Computed properties of Co2Cu2AlGaAs2 (P21)

Co2Cu2AlGaAs2 was derived from CoCuGaAs (Pmn21; itself made from PdGe by substitution) by making a 2 + 2 superlattice of Ga and Al (100) planes (on the ordered crystal's own axes).

Our DFT code relaxed the cell in PBE, with our DFT code's soft PAW datasets, plane waves to 420 eV, Gaussian smearing of 0.1 eV. That geometry also served for r2SCAN (VASP).

Computing times, on virtual CPUs of a shared Intel Xeon (Granite Rapids) server
Method | k-points | One run
PBE (our DFT code) | 5×5×5 | 3.4 min on 2 CPUs
r2SCAN (VASP) | 5×5×5 | not given
One run is the wall time to compute the 16-atom cell from scratch, at fixed geometry with those k-points, plus any analysis of its bands, orbitals and charges, which differs between methods.

The density of states is a broadened average over interpolated bands, and can be 20% or more from the value at the Fermi level itself. The properties listed below are for a state with no moment on Co. The k-mesh alone can make changes of about 3% in the density of states, so its trend here is hardly resolved.

Property | Method and value
Formation energy (eV/atom) | PBE gives −0.143
Volume per atom (Å³) | PBE gives 14.11
Density of states within 0.4 eV of E_F (states/eV per atom) | PBE gives 0.45, r2SCAN gives 0.41

It has no band gap in PBE. The machine-learned potential SevenNet-l3i5 has no result, as it relaxes the crystal to another structure.

{"space_group": "P21 (No. 4)", "abc_angstrom": [5.868, 5.911, 6.509], "angles": [90, 90.04, 90], "sites": [["Co", "2a", 0.2763, 0.176, 0.8872], ["Co", "2a", 0.2835, 0.175, 0.3616], ["Cu", "2a", 0.2714, 0.8177, 0.1305], ["Cu", "2a", 0.7251, 0.3158, 0.3801], ["Al", "2a", 0.9551, 0.0793, 0.1246], ["Ga", "2a", 0.0283, 0.5878, 0.376], ["As", "2a", 0.4097, 0.4304, 0.1241], ["As", "2a", 0.4002, 0.4182, 0.6249]]}